Monoclinic Nb2NiPtGe2 from first principles

Nb2NiPtGe2 was derived from NbNiGe (Pnma) by making a 2 + 2 superlattice of Ni and Pt (010) planes.

Method
We optimised the atoms and lattice with plane-wave r2SCAN in VASP, keeping the symmetry. For comparison we relaxed it with the machine-learned potential PET-OMat-S.

Computing times, on virtual CPUs of a shared Intel Xeon server
Method | k-points | One run
r2SCAN (VASP) | 5×5×4 | 9.3 min on 16 CPUs
PET-OMat-S | n/a | under 1 s on 1 CPU
One run is the wall time to compute the 24-atom cell from scratch, at fixed geometry with those k-points, plus any analysis of its bands, orbitals and charges, which differs between methods.

The properties listed below are for a state with no moment on Ni. The density of states is a broadened average over interpolated bands, and can be 20% or more from the value at the Fermi level itself.

Structure
data_Nb2NiPtGe2
_symmetry_space_group_name_H-M 'P21/c'
_symmetry_Int_Tables_number 14
_cell_length_a 7.659
_cell_length_b 7.391
_cell_length_c 6.402
_cell_angle_alpha 90
_cell_angle_beta 90.12
_cell_angle_gamma 90
loop_
_atom_site_label
_atom_site_fract_x
_atom_site_fract_y
_atom_site_fract_z
Pt1 0.3727 0.0674 0.3455
Ni1 0.1204 0.5652 0.1524
Ge1 0.3643 0.3863 0.2351
Ge2 0.1158 0.8685 0.2801
Nb1 0.6357 0.1778 0.0209
Nb2 0.1164 0.1625 0.0266

Properties
Method | Formation energy (eV/atom) | Volume per atom (Å³) | Bulk modulus (GPa) | Density of states within 0.4 eV of E_F (states/eV per atom)
r2SCAN | −0.567 | 15.10 | n/a | 0.55
PET-OMat-S | −0.526 | 15.40 | 192 | n/a

It has no band gap in r2SCAN, and the states at the Fermi level are mainly Nb d and Ni d.

Stability
At 0 K, PET-OMat-S finds no imaginary vibration in a supercell of 48 atoms.